Relaxed structures: VNiSi

The crystal structure of VNiSi was changed from Pnma to P63/mmc or P-62m. The composition was held, and the atoms and the lattice relaxed within each structure's symmetry.

VNiSi (Pnma), relaxed in r2SCAN (our DFT code):
{"group": "Pnma", "cell": {"a": 5.972, "b": 3.489, "c": 6.886}, "sites": [["Ni", "4c", 0.1458, 0.25, 0.4396], ["Si", "4c", 0.2277, 0.75, 0.6316], ["V", "4c", 0.0267, 0.25, 0.837]]}

VNiSi (Pnma), relaxed in AM05 (VASP):
{"group": "Pnma", "cell": {"a": 5.914, "b": 3.498, "c": 6.858}, "sites": [["Ni", "4c", 0.1466, 0.25, 0.4398], ["Si", "4c", 0.23, 0.75, 0.6302], ["V", "4c", 0.0266, 0.25, 0.8335]]}

VNiSi (Pnma), relaxed in SOGGA (VASP):
{"group": "Pnma", "cell": {"a": 5.905, "b": 3.497, "c": 6.848}, "sites": [["Ni", "4c", 0.1466, 0.25, 0.4399], ["Si", "4c", 0.2302, 0.75, 0.6301], ["V", "4c", 0.0266, 0.25, 0.8332]]}

VNiSi (Pnma), relaxed in HSE06 (our DFT code):
{"group": "Pnma", "cell": {"a": 6.055, "b": 3.372, "c": 6.96}, "sites": [["Ni", "4c", 0.1452, 0.25, 0.4381], ["Si", "4c", 0.2213, 0.75, 0.6378], ["V", "4c", 0.0267, 0.25, 0.8497]]}

VNiSi (P63/mmc), relaxed in r2SCAN (our DFT code):
{"group": "P6_3/mmc", "cell": {"a": 3.966, "c": 5.201}, "sites": [["Ni", "2c", "1/3", "2/3", 0.25], ["Si", "2d", "1/3", "2/3", 0.75], ["V", "2a", 0, 0, 0]]}

VNiSi (P63/mmc), relaxed in AM05 (VASP):
{"group": "P6_3/mmc", "cell": {"a": 3.953, "c": 5.172}, "sites": [["Ni", "2c", "1/3", "2/3", 0.25], ["Si", "2d", "1/3", "2/3", 0.75], ["V", "2a", 0, 0, 0]]}

VNiSi (P63/mmc), relaxed in HSE06 (our DFT code):
{"group": "P6_3/mmc", "cell": {"a": 3.961, "c": 5.165}, "sites": [["Ni", "2c", "1/3", "2/3", 0.25], ["Si", "2d", "1/3", "2/3", 0.75], ["V", "2a", 0, 0, 0]]}

VNiSi (P-62m), spin-polarized, not the ground state, relaxed in r2SCAN (our DFT code):
{"group": "P-62m", "cell": {"a": 5.861, "c": 3.683}, "sites": [["Ni", "3g", 0, 0.2443, 0.5], ["Si", "1a", 0, 0, 0], ["Si", "2d", "1/3", "2/3", 0.5], ["V", "3f", 0, 0.5732, 0]]}

VNiSi (P-62m), spin-polarized, not the ground state, relaxed in PBEsol (our DFT code):
{"group": "P-62m", "cell": {"a": 5.905, "c": 3.542}, "sites": [["Ni", "3g", 0, 0.2493, 0.5], ["Si", "1a", 0, 0, 0], ["Si", "2d", "1/3", "2/3", 0.5], ["V", "3f", 0, 0.5808, 0]]}

VNiSi (P-62m), spin-polarized, not the ground state, relaxed in AM05 (VASP) (doubtful):
{"group": "P-62m", "cell": {"a": 5.904, "c": 3.53}, "sites": [["Ni", "3g", 0, 0.2488, 0.5], ["Si", "1a", 0, 0, 0], ["Si", "2d", "1/3", "2/3", 0.5], ["V", "3f", 0, 0.5804, 0]]}

VNiSi (P-62m), spin-polarized, not the ground state, relaxed in SOGGA (VASP):
{"group": "P-62m", "cell": {"a": 5.894, "c": 3.535}, "sites": [["Ni", "3g", 0, 0.2488, 0.5], ["Si", "1a", 0, 0, 0], ["Si", "2d", "1/3", "2/3", 0.5], ["V", "3f", 0, 0.5804, 0]]}

VNiSi (P-62m), spin-polarized, not the ground state, relaxed in HSE06 (our DFT code):
{"group": "P-62m", "cell": {"a": 5.85, "c": 3.698}, "sites": [["Ni", "3g", 0, 0.2426, 0.5], ["Si", "1a", 0, 0, 0], ["Si", "2d", "1/3", "2/3", 0.5], ["V", "3f", 0, 0.571, 0]]}
